Relaxed structures: BeZnO2

In BeZnO2, every Zn atom was replaced by Mg or Cd. Each began in the structure of BeZnO2, and the atoms and the lattice relaxed within its symmetry.

BeCdO2 (P3m1), unstable to distortion according to a learned potential, relaxed in PBE (VASP):
{"group": "P3m1", "cell": {"a": 3.105, "c": 16.46}, "sites": [["Be", "1b", "1/3", "2/3", 0.033], ["Be", "1b", "1/3", "2/3", 0.2895], ["Be", "1c", "2/3", "1/3", 0.161], ["Cd", "1b", "1/3", "2/3", 0.6596], ["Cd", "1c", "2/3", "1/3", 0.4547], ["Cd", "1c", "2/3", "1/3", 0.8643], ["O", "1b", "1/3", "2/3", 0.1939], ["O", "1b", "1/3", "2/3", 0.5295], ["O", "1b", "1/3", "2/3", 0.9379], ["O", "1c", "2/3", "1/3", 0.0657], ["O", "1c", "2/3", "1/3", 0.3214], ["O", "1c", "2/3", "1/3", 0.7345]]}

BeCdO2 (P3m1), held on the lattice of BeZnO2, relaxed in PBE (VASP):
{"group": "P3m1", "cell": {"a": 2.981, "c": 15.0}, "sites": [["Be", "1b", "1/3", "2/3", 0.0437], ["Be", "1b", "1/3", "2/3", 0.2889], ["Be", "1c", "2/3", "1/3", 0.1658], ["Cd", "1b", "1/3", "2/3", 0.6586], ["Cd", "1c", "2/3", "1/3", 0.4492], ["Cd", "1c", "2/3", "1/3", 0.8681], ["O", "1b", "1/3", "2/3", 0.1887], ["O", "1b", "1/3", "2/3", 0.526], ["O", "1b", "1/3", "2/3", 0.9432], ["O", "1c", "2/3", "1/3", 0.0656], ["O", "1c", "2/3", "1/3", 0.3116], ["O", "1c", "2/3", "1/3", 0.7357]]}
